Relaxed structures from a DFT study of interstitial C in TeO2 (P41212)

They can include metastable forms and reference structures, such as a clean host or a free molecule. Learned potentials proposed many of the starting structures, and made any amorphous part.

A periodic cell (CO64Te32, charge -2), relaxed in r2SCAN:
97
Lattice="0 9.6885 -7.7035 9.6885 0 -7.7035 -9.6885 0 -7.7035" pbc="T T T"
O -1.234 8.843 -20.568
O 1.254 7.886 -19.766
Te -0.168 9.652 -19.239
O -1.73 5.994 -18.717
O 4.176 8.379 -17.87
O -0.673 8.377 -17.792
Te 2.509 7.134 -17.376
Te -2.217 7.204 -17.329
O 1.15 5.597 -16.896
O -3.623 5.541 -16.818
O -1.195 1.779 -15.866
O 3.571 6.576 -15.916
O -1.231 6.609 -15.847
Te -4.71 5.017 -15.404
Te 0.182 4.968 -15.394
Te 4.904 5.007 -15.344
O 1.824 3.868 -14.962
O -7.848 8.509 -14.956
O -3.14 3.769 -14.881
O -3.098 8.584 -14.867
O 1.749 8.572 -14.876
O 6.622 8.65 -14.83
O 5.48 6.261 -14.081
O -4.195 6.179 -13.995
O 0.662 6.166 -14.009
C 0.732 1.25 -13.731
Te 2.314 2.542 -13.557
Te -2.582 2.596 -13.504
Te -7.365 7.386 -13.49
Te -2.56 7.404 -13.493
Te 2.281 7.396 -13.498
Te 7.122 7.427 -13.481
O 3.799 4.412 -13.063
O -6.072 4.135 -12.952
O -1.214 4.169 -13.044
O -6.034 8.987 -12.995
O -1.249 9.014 -12.988
O 3.594 9.008 -12.974
O -0.344 1.552 -12.946
O 1.433 3.367 -12.059
O 1.183 7.941 -12.071
O 5.984 7.945 -12.057
O -3.634 3.146 -12.018
O 6.055 3.135 -12.015
O -3.638 7.955 -12.042
Te -0.113 4.652 -11.585
Te 4.708 9.542 -11.559
Te -4.994 4.677 -11.503
Te 9.536 4.737 -11.531
Te 4.767 4.812 -11.545
Te -4.97 9.541 -11.543
Te -0.159 9.509 -11.527
O 3.109 1.133 -11.039
O -1.84 5.876 -11.015
O -6.617 5.954 -11.023
O 3.124 6.043 -11.049
O -1.87 1.006 -10.93
O -0.629 3.417 -10.258
O 4.154 3.605 -10.197
O 9.021 3.557 -10.158
O -0.704 8.302 -10.21
O -5.547 3.518 -10.129
O 4.157 8.446 -10.127
Te 2.602 2.329 -9.677
Te -7.189 2.226 -9.64
Te -2.308 2.27 -9.608
Te 7.402 2.277 -9.605
Te -2.337 7.051 -9.643
Te 2.557 7.16 -9.639
O -8.439 0.601 -9.168
O -3.648 0.739 -9.065
O 1.258 0.728 -9.07
O 6.08 0.689 -9.112
O -3.683 5.517 -9.111
O 1.257 5.516 -9.136
O -6.106 1.699 -8.184
O -1.197 1.765 -8.178
O 3.7 1.78 -8.246
O -1.217 6.522 -8.219
O 3.664 6.628 -8.225
Te 0.153 0.159 -7.678
Te 4.964 0.156 -7.686
Te 0.149 4.986 -7.708
Te -9.49 0.091 -7.632
Te -4.724 0.144 -7.643
O 1.762 3.717 -7.172
O -3.129 3.75 -7.142
O -4.19 1.306 -6.266
O 0.655 1.304 -6.263
O 5.407 1.313 -6.278
O 0.666 6.144 -6.327
Te -2.567 2.604 -5.757
Te 2.285 2.567 -5.772
O -1.241 4.186 -5.273
O 1.19 3.114 -4.348
O 3.071 1.134 -3.36
O -1.747 1.114 -3.291

A periodic cell (CO64Te32, charge -1, atomic moments summing to 0.7 μB), relaxed in r2SCAN:
97
Lattice="0 9.6885 -7.7035 9.6885 0 -7.7035 -9.6885 0 -7.7035" pbc="T T T"
O -1.176 8.912 -20.527
Te 4.707 9.569 -19.232
O 1.27 7.926 -19.075
Te -0.132 9.506 -19.07
O -1.631 6.084 -18.695
O 4.151 8.382 -17.94
O -5.456 8.63 -17.781
O -0.9 8.583 -17.614
Te -2.364 7.079 -17.269
Te 2.495 7.118 -17.272
O 1.144 5.575 -16.853
O -1.233 6.565 -15.84
O 3.695 6.559 -15.836
Te -4.635 4.862 -15.478
Te 0.101 5.005 -15.379
Te 4.973 5.034 -15.398
O -2.944 3.636 -14.951
O 1.818 3.781 -14.956
O -3.022 8.511 -14.997
O -7.27 8.993 -15.033
O 6.647 8.596 -14.859
O 1.723 8.616 -14.799
O 0.689 1.382 -14.122
O -4.108 6.05 -14.113
O 0.664 6.144 -14.015
O 5.55 6.141 -13.984
C -7.129 8.608 -13.849
Te 2.343 2.637 -13.563
Te -2.594 7.396 -13.554
Te -2.471 2.584 -13.465
Te 7.157 7.421 -13.46
Te 2.324 7.459 -13.446
Te -8.205 6.953 -13.178
O 3.652 4.185 -13.057
O -6.276 9.256 -13.083
O -1.21 4.14 -13.03
O -6.123 4.15 -12.922
O -1.284 8.965 -12.935
O 3.597 9.009 -12.947
O -3.87 7.984 -12.272
O 5.934 2.919 -12.05
O -3.631 3.192 -12.114
O 1.252 3.165 -12.122
O 1.156 7.915 -12.023
O 6.026 7.937 -12.046
Te -0.06 4.735 -11.609
Te 4.715 4.723 -11.581
Te -4.98 4.758 -11.572
Te -0.11 9.504 -11.566
Te 9.486 4.624 -11.479
Te 4.763 9.591 -11.549
O -6.553 1.276 -11.157
O 3.307 6.107 -11.221
O 3.111 1.145 -11.057
O -1.732 1.236 -11.096
O -1.733 6.024 -11.05
O -6.593 5.897 -10.856
O -0.625 3.554 -10.275
O -5.374 3.565 -10.159
O 4.087 3.612 -10.173
O -0.641 8.46 -10.088
O 8.972 3.499 -10.048
Te 7.338 2.224 -9.688
Te 2.537 2.275 -9.653
Te -7.041 2.395 -9.733
Te -2.234 2.365 -9.678
O 1.385 5.194 -9.673
Te 2.46 6.807 -9.58
Te -2.295 7.112 -9.631
O -8.494 0.865 -9.271
O 6.012 0.608 -9.235
O -3.49 0.763 -9.192
O 6.243 5.304 -9.187
O 1.257 0.614 -9.124
O -3.594 5.568 -9.131
O 3.917 6.372 -8.476
O 3.669 1.721 -8.257
O -5.973 1.753 -8.314
O -1.091 1.808 -8.28
O 8.403 1.54 -8.234
O -1.204 6.572 -8.213
Te -4.677 0.17 -7.872
Te -9.526 0.268 -7.833
Te 0.187 5.003 -7.754
Te 4.978 0.134 -7.697
Te 0.106 0.176 -7.69
O 1.402 6.503 -7.62
O -3.073 3.706 -7.154
O 1.798 3.724 -7.214
O -4.164 1.25 -6.391
O 5.513 1.325 -6.377
O 0.646 1.352 -6.316
Te -2.608 2.502 -5.791
Te 2.275 2.566 -5.791
O -1.403 4.117 -5.101
O 1.139 3.086 -4.375
O -1.767 1.121 -3.369

A periodic cell (CO64Te32, charge +1, atomic moments summing to 0.7 μB), relaxed in r2SCAN:
97
Lattice="0 9.6885 -7.7035 9.6885 0 -7.7035 -9.6885 0 -7.7035" pbc="T T T"
O -1.105 8.855 -20.629
O 1.235 7.698 -19.281
Te -0.083 9.435 -19.164
Te 4.771 9.577 -19.144
O -1.696 5.999 -18.722
O 4.174 8.359 -17.902
O -0.781 8.48 -17.703
Te -2.325 7.09 -17.313
Te 2.498 7.094 -17.254
O -3.581 5.438 -16.859
O 1.189 5.549 -16.802
O -1.232 6.553 -15.866
O 3.662 6.561 -15.832
Te 0.086 0.274 -15.491
Te -4.684 4.946 -15.41
Te 0.099 5.002 -15.352
Te 4.972 5.015 -15.408
O -3.034 8.55 -14.951
O -3.029 3.68 -14.91
O 1.779 3.782 -14.885
O 6.642 8.585 -14.893
O -7.395 8.947 -14.87
O 1.734 8.592 -14.826
O 0.612 1.396 -14.08
O -4.145 6.111 -14.036
O 0.622 6.157 -13.97
O 5.515 6.153 -13.999
C -7.072 8.54 -13.744
Te -2.51 2.535 -13.516
Te 2.28 2.611 -13.508
Te -2.554 7.417 -13.524
Te 2.283 7.435 -13.452
Te 7.135 7.393 -13.505
O -6.131 9.187 -13.082
O -1.225 4.128 -12.998
O 3.636 4.143 -12.995
Te -7.671 6.566 -13.017
O -1.227 8.988 -12.997
O 3.609 8.993 -12.964
O -6.033 4.082 -12.87
O -3.738 8.008 -12.157
O -3.61 3.062 -12.066
O 6.098 3.127 -12.068
O 6.058 7.947 -12.067
O 1.201 3.146 -12.05
O 1.186 7.967 -12.003
Te -0.123 4.724 -11.587
Te 4.725 4.693 -11.56
Te -0.14 9.538 -11.564
Te -4.858 4.63 -11.517
Te 9.553 4.653 -11.472
Te 4.723 9.533 -11.541
O -1.816 6.024 -11.151
O -6.559 1.148 -11.051
O -1.615 1.18 -11.097
O 3.133 6.021 -11.103
O 3.117 1.109 -11.023
O -6.55 5.901 -10.872
O 4.162 3.543 -10.173
O -5.357 3.488 -10.108
O 8.917 3.456 -10.108
O -0.675 3.639 -10.145
O -0.701 8.438 -10.144
O 4.183 8.409 -10.131
Te -7.049 2.326 -9.665
Te -2.236 2.28 -9.694
Te 7.327 2.256 -9.723
Te -2.346 7.125 -9.725
Te 2.558 2.258 -9.634
Te 2.589 7.072 -9.638
O 1.276 5.402 -9.316
O 5.952 0.596 -9.245
O -3.541 0.681 -9.208
O -8.511 0.818 -9.203
O -3.649 5.562 -9.172
O 1.25 0.651 -9.137
O -1.221 6.512 -8.364
O 8.357 1.573 -8.236
O -6.002 1.732 -8.219
O 3.645 1.724 -8.196
O -1.144 1.769 -8.247
O 3.696 6.486 -8.248
Te -4.624 0.186 -7.751
Te 0.146 5.062 -7.847
Te 4.96 0.111 -7.692
Te 0.123 0.167 -7.697
O -3.021 3.783 -7.205
O 1.768 3.897 -7.032
O 0.799 6.608 -6.918
O -4.063 1.335 -6.362
O 5.53 1.292 -6.351
O 0.65 1.367 -6.335
Te -2.498 2.616 -5.834
Te 2.26 2.58 -5.77
O -1.159 4.244 -5.287
O 1.187 3.062 -4.29
O -1.838 1.099 -3.392

A periodic cell (CO64Te32, charge +3, atomic moments summing to 0.7 μB), relaxed in r2SCAN:
97
Lattice="0 9.6885 -7.7035 9.6885 0 -7.7035 -9.6885 0 -7.7035" pbc="T T T"
O -1.319 8.996 -20.679
O 1.113 7.892 -19.705
Te -0.162 9.56 -19.307
Te 4.698 9.553 -19.251
O -1.719 6.099 -18.79
O -0.675 8.51 -17.826
O 4.165 8.478 -17.805
Te 2.564 7.149 -17.305
Te -2.242 7.175 -17.325
O -3.539 5.537 -16.847
O 1.344 5.497 -16.826
O 3.769 6.575 -15.975
O -5.939 6.622 -15.893
O -1.086 6.6 -15.947
Te -4.674 4.989 -15.446
Te 0.177 5.017 -15.416
Te 4.932 4.925 -15.338
O -3.052 3.663 -14.968
O 1.789 3.637 -14.887
O -3.119 8.472 -14.908
O 1.779 8.531 -14.932
O -7.97 8.409 -14.847
O 6.504 8.541 -14.813
O 1.262 0.791 -14.074
O -4.121 6.042 -13.962
O 0.707 6.105 -13.979
O 5.493 6.094 -13.989
Te -2.618 2.568 -13.5
Te -2.581 7.377 -13.467
Te 2.276 7.476 -13.461
Te 2.492 2.712 -13.421
Te 7.086 7.389 -13.425
Te -7.357 7.313 -13.282
O -1.277 4.123 -12.981
O -6.196 4.246 -13.03
O 3.563 4.341 -12.952
O -1.297 9.085 -12.999
O -6.164 8.965 -12.912
O 3.543 9.064 -12.943
O -3.755 3.147 -12.106
O 1.156 3.062 -12.137
O 5.988 3.168 -12.063
O -3.723 7.913 -12.067
O 1.092 8.097 -12.1
O 5.941 7.905 -12.024
Te -5.022 4.737 -11.651
Te -0.124 4.663 -11.599
Te 9.528 4.779 -11.593
Te 4.715 4.842 -11.498
Te 4.712 9.552 -11.545
O -1.721 1.21 -11.099
O 3.135 1.227 -11.064
O -1.78 5.972 -11.093
O -6.609 6.135 -11.136
O -6.582 1.155 -10.964
O 3.113 6.086 -11.041
O -5.649 3.684 -10.202
O 8.914 3.655 -10.185
O -0.58 8.738 -10.152
O -0.626 3.583 -10.148
O 4.151 3.676 -10.147
O 4.211 8.455 -10.097
Te 7.332 2.423 -9.834
Te 2.54 2.32 -9.654
Te -2.55 6.889 -9.668
Te -6.979 2.34 -9.56
Te -2.228 2.285 -9.635
Te 2.611 7.18 -9.582
O -3.407 0.626 -9.089
O 1.34 0.706 -9.113
O 6.121 0.708 -9.088
O -3.588 5.34 -9.134
O 1.306 5.568 -9.081
O 8.636 1.594 -8.611
O -7.869 0.395 -8.54
O -1.229 6.704 -8.322
Te -1.068 9.353 -8.347
O -1.053 1.799 -8.228
O 3.707 1.841 -8.24
O -5.687 1.955 -8.247
Te 0.156 0.155 -7.754
Te -4.596 0.178 -7.703
Te 4.883 0.242 -7.73
Te 0.177 5.001 -7.701
C -8.069 0.051 -7.33
O 1.658 3.639 -7.225
O -3.156 3.679 -7.19
O 5.447 1.324 -6.295
O 0.695 6.114 -6.27
O -4.085 1.224 -6.215
O 0.682 1.202 -6.249
Te -2.556 2.595 -5.759
Te 2.253 2.596 -5.758
O -1.284 4.259 -5.294
O 1.114 3.118 -4.367
Te -0.074 0.057 -4.072
O -1.854 1.294 -3.536

A periodic cell (CO64Te32, charge +2), relaxed in r2SCAN:
97
Lattice="0 9.6885 -7.7035 9.6885 0 -7.7035 -9.6885 0 -7.7035" pbc="T T T"
O -1.262 9.015 -20.688
O 1.167 7.961 -19.728
Te -0.152 9.536 -19.262
Te 4.682 9.531 -19.241
O -0.741 8.432 -17.858
O 4.121 8.393 -17.839
O -5.483 8.595 -17.738
Te -2.353 7.095 -17.414
Te 2.561 7.078 -17.391
O 1.195 5.345 -17.112
O -3.59 5.463 -16.874
O -1.194 6.495 -16.049
O 3.667 6.489 -15.988
O -5.927 6.669 -15.925
Te 0.018 4.847 -15.725
Te -4.698 4.991 -15.425
O -3.108 3.711 -14.888
O 1.704 3.705 -14.948
O -7.937 8.529 -14.871
O 6.56 8.549 -14.866
O -3.059 8.559 -14.88
O 1.272 7.472 -14.815
C 0.871 6.341 -14.437
O 0.647 1.289 -14.01
O -4.167 6.124 -14.014
O 5.514 6.095 -13.983
Te -2.544 2.598 -13.474
Te 2.215 2.576 -13.526
Te -2.577 7.393 -13.476
Te -7.395 7.416 -13.44
Te 7.119 7.428 -13.447
O 1.092 5.912 -13.266
O -6.083 4.141 -12.979
O -1.26 4.209 -12.96
O 3.569 4.2 -12.959
O -6.118 9.004 -12.964
O -1.164 8.907 -12.948
Te 2.767 7.34 -12.768
O 3.704 9.095 -12.816
O 6 3.03 -12.072
O 1.128 3.087 -12.072
O -3.686 7.935 -12.062
O -3.654 3.107 -12.026
O 6.007 7.976 -12.019
O 1.399 8.145 -11.803
Te 4.833 4.558 -11.624
Te -4.97 4.723 -11.568
Te -0.163 4.653 -11.489
Te -0.167 9.611 -11.522
Te -4.857 0.035 -11.394
O -6.582 6.025 -11.148
O 7.878 5.998 -11.134
O 3.129 6.349 -11.061
O 3.096 1.139 -11.049
O -1.791 1.168 -11.044
O -6.487 1.256 -11.044
O -1.742 6.02 -11.032
O 8.941 3.541 -10.249
O 4.111 3.609 -10.175
O -0.731 3.506 -10.096
O -5.508 3.653 -10.112
O -0.665 8.469 -10.108
Te -2.339 2.31 -9.664
Te 7.351 2.226 -9.641
Te -7.085 2.325 -9.605
Te 2.567 2.261 -9.635
Te -2.279 7.144 -9.622
Te 2.524 7.335 -9.446
O 1.283 0.596 -9.094
O 6.1 0.635 -9.104
O -8.383 0.689 -9.11
O -3.56 0.665 -9.092
O -3.532 5.524 -9.099
O 1.353 5.652 -9.079
O 8.531 1.731 -8.265
O -1.176 1.742 -8.205
O -5.959 1.773 -8.208
O 3.703 1.759 -8.229
O -1.128 6.64 -8.207
Te -0.01 0.226 -7.784
Te -4.696 0.132 -7.673
Te 5 0.143 -7.653
Te -9.548 0.153 -7.727
Te -4.705 4.991 -7.724
Te 0.161 5.066 -7.718
O -3.083 3.626 -7.227
O 1.74 3.692 -7.207
O 0.758 1.129 -6.345
O -4.158 1.257 -6.261
O 5.524 1.298 -6.263
O 0.658 6.129 -6.256
Te -2.531 2.521 -5.83
Te 2.312 2.591 -5.8
O -1.314 4.138 -5.338
O 1.132 3.086 -4.412
Te -0.16 4.673 -3.936
O -1.842 1.106 -3.378

A periodic cell (CO32Te16, charge +2), relaxed in r2SCAN:
49
Lattice="-9.6885 0 0 0 -9.6885 0 -4.8443 -4.8443 7.7035" pbc="T T T"
Te -4.824 -9.419 0.03
Te -9.549 -4.61 0.023
Te -9.553 -9.492 0.061
Te -4.875 -4.805 0.319
O -8.008 -5.937 0.464
O -3.162 -5.932 0.523
O -3.154 -1.169 0.508
O -7.97 -1.054 0.553
O -4.178 -8.351 1.441
O -8.964 -3.541 1.45
O -4.138 -3.531 1.438
O -9.027 -8.311 1.466
Te -2.43 -2.285 1.841
Te -7.481 -7.11 1.86
Te -2.486 -7.105 1.852
Te -7.393 -2.257 1.895
O -5.792 -5.387 2.132
O -10.883 -10.391 2.335
O -5.977 -10.393 2.339
O -10.814 -5.553 2.337
O -3.536 -11.37 3.321
O -3.496 -6.479 3.314
O -8.345 -6.394 3.345
O -8.443 -11.43 3.365
Te -4.84 -9.973 3.769
Te -4.803 -4.992 3.786
Te -9.858 -9.91 3.862
Te -9.824 -4.991 3.856
O -7.04 -8.809 4.365
O -11.489 -8.672 4.395
O -11.556 -3.844 4.403
O -6.559 -3.946 4.488
O -5.466 -6.496 4.777
O -5.448 -11.095 5.147
O -10.385 -11.146 5.17
O -10.259 -6.251 5.192
C -7.594 -8.45 5.404
Te -12.019 -12.272 5.719
Te -7.088 -12.295 5.722
Te -11.923 -7.451 5.77
O -8.469 -9.056 6.073
Te -6.916 -6.499 6.131
O -13.355 -8.926 6.265
O -13.375 -4.172 6.272
O -8.554 -4.043 6.314
O -10.986 -12.748 7.261
O -6.058 -12.733 7.256
O -10.896 -7.993 7.262
O -5.958 -7.548 7.423

A periodic cell (CO32Te16, charge +4), relaxed in r2SCAN:
49
Lattice="-9.6885 0 0 0 -9.6885 0 -4.8443 -4.8443 7.7035" pbc="T T T"
Te -9.436 -4.675 0.043
Te -4.731 -4.698 0.055
O -2.788 -1.024 0.324
C -8.038 -9.582 0.358
O -7.942 -5.975 0.511
O -7.884 -1.192 0.546
O -3.131 -5.954 0.564
O -4.106 -3.438 1.344
O -8.288 -8.838 1.363
O -4.138 -8.414 1.432
O -9.016 -3.47 1.417
Te -2.479 -2.342 1.945
Te -7.223 -6.968 1.965
Te -2.639 -7.007 2.038
Te -7.334 -2.338 2.138
O -10.896 -10.345 2.316
O -6.053 -10.472 2.493
O -11.044 -5.439 2.479
O -6.133 -5.25 2.496
O -8.578 -6.666 3.211
O -3.578 -11.421 3.312
O -3.861 -6.456 3.414
O -8.515 -11.41 3.46
Te -9.871 -9.772 3.772
Te -9.823 -4.982 3.845
Te -4.966 -9.858 3.903
Te -4.963 -4.779 3.879
O -6.659 -3.458 4.22
O -6.596 -8.568 4.294
O -11.47 -8.517 4.288
O -11.418 -3.699 4.447
O -10.44 -10.876 5.228
O -10.294 -6.148 5.237
O -5.469 -10.982 5.344
O -5.759 -5.767 5.389
Te -7.186 -12.155 5.743
Te -7.446 -7.649 5.671
Te -11.867 -12.132 5.756
Te -11.907 -7.411 5.764
O -8.474 -4.08 6.151
O -8.385 -9.23 6.269
O -13.216 -8.979 6.301
O -12.918 -4.392 6.846
O -6.091 -13.176 7.031
O -10.712 -7.961 7.116
O -6.116 -7.718 7.053
O -10.717 -12.586 7.218
Te -5.806 -5.385 7.338
Te -9.586 -14.178 7.627

A periodic cell (CO32Te16), relaxed in r2SCAN:
49
Lattice="-9.6885 0 0 0 -9.6885 0 -4.8443 -4.8443 7.7035" pbc="T T T"
Te -9.561 -4.749 0.015
O -5.641 -2.326 0.301
O -2.855 -6.222 0.391
O -3.139 -1.281 0.429
O -8.013 -6.106 0.496
O -8.102 -1.308 0.564
O -9 -8.524 1.421
O -4.111 -8.493 1.409
O -3.941 -3.936 1.389
O -9.072 -3.71 1.508
Te -7.442 -7.185 1.932
Te -2.495 -7.229 1.942
Te -2.613 -2.379 1.869
Te -7.532 -2.304 2.062
O -11.08 -10.374 2.44
O -6.217 -5.499 2.403
O -6.286 -10.349 2.482
O -10.99 -5.566 2.463
O -3.87 -11.573 3.187
O -3.77 -6.622 3.193
O -8.59 -6.672 3.335
O -8.714 -11.451 3.42
Te -5.004 -9.882 3.778
Te -9.96 -9.82 3.837
Te -9.848 -5.026 3.848
Te -5.031 -5.011 3.777
O -11.631 -8.498 4.235
O -6.539 -8.54 4.335
O -11.427 -3.681 4.348
O -6.583 -3.637 4.309
O -5.585 -6.107 5.21
O -10.522 -10.853 5.304
O -5.46 -10.945 5.259
O -10.423 -6.143 5.257
Te -12.15 -7.368 5.652
Te -12.025 -12.311 5.785
Te -7.062 -12.242 5.78
Te -7.123 -7.483 5.767
O -8.295 -9.211 6.227
O -13.159 -4.299 6.337
O -8.347 -4.158 6.271
O -13.169 -9.031 6.411
O -5.865 -12.833 7.099
O -10.816 -12.763 7.159
C -10.655 -8.001 7.172
O -5.955 -7.96 7.169
Te -9.516 -14.364 7.648
Te -9.403 -9.854 7.644
Te -14.4 -14.465 7.687

A periodic cell (CO64Te32), relaxed in r2SCAN:
97
Lattice="0 9.6885 -7.7035 9.6885 0 -7.7035 -9.6885 0 -7.7035" pbc="T T T"
O -1.277 9 -20.7
O 1.146 8.013 -19.746
Te -0.184 9.577 -19.282
O -1.717 6.044 -18.726
O -0.744 8.511 -17.832
O 4.167 8.468 -17.845
Te -2.303 7.134 -17.312
Te 2.592 7.15 -17.314
O -3.591 5.524 -16.829
O 1.307 5.525 -16.809
O 3.803 6.576 -16
O -5.983 6.634 -15.901
O -1.151 6.593 -15.924
Te -4.714 4.985 -15.41
Te 0.159 4.985 -15.417
Te 0.307 9.563 -15.444
O -3.127 3.665 -14.961
O 2.011 8.341 -14.975
O 1.736 3.661 -14.913
O -7.937 8.533 -14.887
O -3.121 8.499 -14.905
O 6.566 8.491 -14.901
O 0.677 1.244 -13.974
O -4.15 6.078 -13.982
O 0.703 6.088 -13.991
O 5.504 6.092 -13.968
Te -2.597 2.563 -13.52
Te 2.264 2.567 -13.47
Te -2.565 7.406 -13.475
Te 7.107 7.382 -13.477
Te 2.356 7.322 -13.437
Te -7.401 7.446 -13.44
O -6.211 4.229 -12.968
O -1.309 4.196 -12.984
O -6.122 9.037 -12.962
O -1.305 9.048 -12.997
O 3.494 4.21 -12.93
O 3.594 8.968 -12.947
O -3.773 3.126 -12.169
O 1.105 3.085 -12.079
O -3.708 7.932 -12.074
O 6 7.937 -12.055
O 1.138 7.95 -12.138
O 5.843 3.081 -11.963
Te -5.045 4.744 -11.591
Te -0.168 4.709 -11.582
Te 9.514 4.691 -11.554
Te -0.135 9.548 -11.607
Te 4.717 9.548 -11.556
Te -4.969 9.568 -11.565
Te 4.621 4.735 -11.514
O -1.883 1.205 -11.201
O -6.584 1.163 -11.055
O 3.151 1.22 -11.086
O -6.604 6.058 -11.075
O -1.747 6.017 -11.043
O 3.073 6.089 -11.035
O -5.556 3.621 -10.164
O -0.728 3.584 -10.171
O -0.686 8.431 -10.192
O 9.01 3.6 -10.11
O 4.032 3.667 -10.077
O 4.21 8.455 -10.11
Te -2.411 2.337 -9.788
Te 2.546 2.228 -9.614
Te -7.115 2.281 -9.635
Te 7.405 2.274 -9.605
Te -2.279 7.144 -9.63
Te 2.573 7.195 -9.593
O 1.431 0.466 -9.165
O -8.389 0.672 -9.1
O 6.137 0.658 -9.1
O 1.304 5.587 -9.107
O -3.486 0.681 -9.035
O -3.457 5.474 -9.047
C -0.94 1.713 -8.25
O 8.553 1.749 -8.206
O -5.953 1.774 -8.24
O 3.721 1.75 -8.223
O -1.103 6.702 -8.218
Te -9.537 0.14 -7.704
Te -4.7 0.144 -7.692
Te 4.985 0.118 -7.708
Te -4.689 4.976 -7.705
Te 0.148 5.092 -7.711
O -0.79 2.554 -7.406
O 1.701 3.64 -7.234
O -3.207 3.621 -7.11
O 0.93 0.948 -6.301
O 5.519 1.229 -6.286
O -4.203 1.205 -6.224
O 0.688 6.139 -6.247
Te 2.247 2.542 -5.808
Te -2.657 2.594 -5.632
O -1.424 4.223 -5.182
O 1.009 3.025 -4.468
O -1.742 1.186 -3.338

A periodic cell (CO32Te16, charge -2), relaxed in r2SCAN:
49
Lattice="-9.6885 0 0 0 -9.6885 0 -4.8443 -4.8443 7.7035" pbc="T T T"
Te -9.447 -4.716 0.066
Te -4.714 -9.407 0.175
O -5.83 -7.899 0.214
O -3.036 -1.557 0.179
O -3.137 -6.108 0.473
O -7.966 -5.989 0.599
O -7.795 -0.988 0.613
O -9.07 -8.374 1.334
O -4.199 -3.757 1.419
O -8.928 -3.482 1.38
Te -2.319 -2.689 1.454
O -3.567 -8.755 1.56
O -10.732 -1.235 1.936
Te -7.502 -7.169 2.028
Te -2.502 -7.055 1.985
Te -7.316 -2.114 2.073
O -6.301 -5.458 2.509
O -5.77 -10.376 2.608
O -11.09 -5.306 2.592
O -3.387 -2.04 2.97
O -3.848 -6.561 3.208
O -8.774 -6.587 3.327
O -8.453 -11.283 3.436
Te -10.528 -10.002 3.663
Te -5.063 -4.94 3.82
C -2.963 -10.881 3.948
Te -9.852 -4.908 3.951
Te -4.844 -9.611 4.106
O -6.845 -8.482 4.264
O -11.595 -8.209 4.396
O -6.614 -3.571 4.408
O -11.306 -3.523 4.443
O -5.598 -6.059 5.213
O -10.359 -10.879 5.431
O -5.442 -10.829 5.442
O -10.461 -5.958 5.406
Te -7.269 -7.4 5.723
Te -7.161 -12.16 5.836
Te -12.004 -12.035 5.755
Te -12.011 -7.251 5.933
O -13.3 -4.16 6.172
O -8.416 -9.034 6.346
O -8.524 -13.654 6.361
O -13.128 -9.073 6.36
O -5.927 -8.018 6.927
O -6.013 -12.812 7.186
O -10.809 -7.922 7.21
Te -14.365 -14.38 7.624
Te -9.626 -9.608 7.659

A periodic cell (CO32Te16, charge -2), relaxed in r2SCAN:
49
Lattice="-9.6885 0 0 0 -9.6885 0 -4.8443 -4.8443 7.7035" pbc="T T T"
Te -9.422 -9.637 0.014
Te -4.782 -4.733 0.087
O -8.026 -6.101 0.48
O -3.068 -5.989 0.545
O -3.091 -1.12 0.516
O -7.556 -0.724 0.551
O -8.971 -2.616 1.151
O -4.219 -8.34 1.335
O -9.08 -8.411 1.415
O -4.175 -3.579 1.445
C -9.474 -3.79 1.585
Te -7.413 -7.232 1.865
Te -2.584 -7.211 1.905
Te -2.532 -2.224 1.944
Te -7.218 -1.973 1.994
O -10.756 -5.881 2.379
O -6.048 -5.604 2.397
O -10.9 -10.359 2.504
O -5.999 -10.169 2.503
O -3.659 -11.315 3.324
O -8.4 -6.706 3.357
O -3.619 -6.575 3.355
Te -9.594 -4.72 3.354
O -8.346 -11.288 3.484
Te -9.837 -9.753 3.944
Te -5.004 -5.068 3.867
Te -4.913 -9.768 4.049
O -11.538 -3.573 4.231
O -6.683 -3.856 4.379
O -6.665 -8.686 4.493
O -11.439 -8.551 4.481
O -5.51 -11.183 5.109
O -5.52 -6.249 5.245
O -10.348 -10.963 5.287
O -10.356 -6.181 5.613
Te -12.011 -12.237 5.7
Te -7.15 -12.382 5.785
Te -7.224 -7.457 5.808
Te -11.827 -7.278 5.864
O -3.932 -9.218 6.224
O -13.315 -4.165 6.213
O -8.645 -8.953 6.287
O -8.459 -4.183 6.273
O -10.885 -12.848 7.1
O -6.032 -12.994 7.18
O -6.232 -8.129 7.241
O -11.083 -8.17 7.389
Te -4.988 -9.863 7.641
Te -9.61 -14.393 7.662

A periodic cell (CO32Te16, charge -1, atomic moments summing to 0.6 μB), relaxed in r2SCAN:
49
Lattice="-9.6885 0 0 0 -9.6885 0 -4.8443 -4.8443 7.7035" pbc="T T T"
O -7.728 -6.225 0.392
O -3.156 -6.074 0.437
O -0.85 -2.225 0.44
O -7.957 -1.256 0.382
O -3.27 -1.233 0.546
O -8.943 -8.53 1.408
O -4.154 -8.468 1.406
O -8.726 -3.894 1.352
O -4.187 -3.678 1.416
Te -7.363 -7.193 1.941
Te -2.588 -7.116 1.901
Te -7.462 -2.343 1.851
Te -2.616 -2.223 2.015
O -6.25 -10.303 2.429
O -11.074 -5.435 2.399
O -11.15 -10.257 2.479
O -6.181 -5.511 2.481
O -8.735 -11.518 3.143
O -8.671 -6.607 3.179
O -3.75 -6.61 3.294
O -3.869 -11.38 3.36
Te -9.846 -9.81 3.769
Te -5.085 -9.77 3.799
Te -9.864 -4.973 3.769
Te -5.006 -4.957 3.832
O -11.353 -8.442 4.299
O -6.733 -8.433 4.265
O -11.409 -3.59 4.317
O -6.568 -3.595 4.331
O -10.334 -10.881 5.226
O -10.419 -6.036 5.218
O -5.653 -10.777 5.293
O -5.525 -6.033 5.28
Te -11.923 -12.202 5.783
Te -7.164 -12.245 5.787
Te -11.986 -7.447 5.76
Te -7.228 -7.385 5.757
O -13.065 -9.179 6.185
O -8.427 -9.037 6.26
O -8.309 -4.226 6.32
O -13.154 -4.126 6.275
O -10.683 -12.758 7.08
O -5.952 -12.719 7.139
O -10.8 -7.911 7.152
C -5.832 -7.947 7.257
Te -14.348 -14.382 7.624
Te -14.314 -9.7 7.57
Te -9.552 -14.4 7.665
Te -9.583 -9.558 7.669
